Relaxed structures: BaMg2Sb2

In BaMg2Sb2, every Sb atom was replaced by P, As or Bi. Each began in the structure of BaMg2Sb2, and the atoms and the lattice relaxed within its symmetry.

BaMg2Sb2 (P-3m1), relaxed in PBE (VASP):
{"group": "P-3m1", "cell": {"a": 4.82, "c": 8.214}, "sites": [["Ba", "1a", 0, 0, 0], ["Mg", "2d", "1/3", "2/3", 0.6237], ["Sb", "2d", "1/3", "2/3", 0.2683]]}

BaMg2P2 (P-3m1), relaxed in PBE (VASP):
{"group": "P-3m1", "cell": {"a": 4.387, "c": 7.619}, "sites": [["Ba", "1a", 0, 0, 0], ["Mg", "2d", "1/3", "2/3", 0.6228], ["P", "2d", "1/3", "2/3", 0.2769]]}

BaMg2As2 (P-3m1), relaxed in PBE (VASP):
{"group": "P-3m1", "cell": {"a": 4.518, "c": 7.79}, "sites": [["As", "2d", "1/3", "2/3", 0.2733], ["Ba", "1a", 0, 0, 0], ["Mg", "2d", "1/3", "2/3", 0.6228]]}

BaMg2Bi2 (P-3m1), relaxed in PBE (VASP):
{"group": "P-3m1", "cell": {"a": 4.922, "c": 8.34}, "sites": [["Ba", "1a", 0, 0, 0], ["Bi", "2d", "1/3", "2/3", 0.2647], ["Mg", "2d", "1/3", "2/3", 0.6223]]}

BaMg2Bi2 (P-3m1), held on the lattice of BaMg2Sb2, relaxed in PBE (VASP):
{"group": "P-3m1", "cell": {"a": 4.82, "c": 8.214}, "sites": [["Ba", "1a", 0, 0, 0], ["Bi", "2d", "1/3", "2/3", 0.2631], ["Mg", "2d", "1/3", "2/3", 0.6219]]}
